Monoclinic TaNbWSe4S2 from first principles

This crystal was derived from TaNbWS6 (Cm; itself made from WS2 by substitution) by replacing 66.7% of the S by Se in an ordered pattern.

The geometry is from PBE+D3(BJ) (420 eV cutoff) under symmetry constraints. Single-point runs followed with r2SCAN+D3(BJ)-ATM.

Computing times, on virtual CPUs of a shared Intel Xeon (Granite Rapids) server
Method | k-points | One run
PBE+D3(BJ) | 10×5×10 | 5.5 min on 2 CPUs
r2SCAN+D3(BJ)-ATM | 10×5×10 | 3.4 min on 2 CPUs
One run is the wall time to compute the 9-atom cell from scratch, at fixed geometry with those k-points, plus any analysis of its bands, orbitals and charges, which differs between methods.

The density of states is a broadened average over interpolated bands, and can be 20% or more from the value at the Fermi level itself. The formation energy's elemental references include the S8 molecule. A review of the runs doubts the density of states, as the average over energy may be far from the value at the Fermi level itself, and can even change the other way.

The crystal is monoclinic (Cm). Its primitive cell in extended XYZ format, in Å:
9
Lattice="0 3.3335 0 -2.8421 0 6.6591 7.9162 -1.6668 0.3606" pbc="T T T"
Se -0.938 1.667 6.467
Se -0.749 1.667 1.785
Se 3.716 0 2.153
Se 2.494 1.667 6.399
S 1.069 0 4.042
S 5.183 1.667 4.503
Nb 4.979 1.667 6.906
Ta 1.759 1.667 2.406
W 3.417 0 4.693

Property | PBE+D3(BJ) | r2SCAN+D3(BJ)-ATM
Formation energy (eV/atom) | −0.872 | n/a
Volume per atom (Å³) | 19.90 | n/a
Density of states within 0.4 eV of E_F (states/eV per atom) | 0.38 | 0.31

It has no band gap in PBE+D3(BJ), and the states at the Fermi level are mainly Nb d, Ta d and Se p.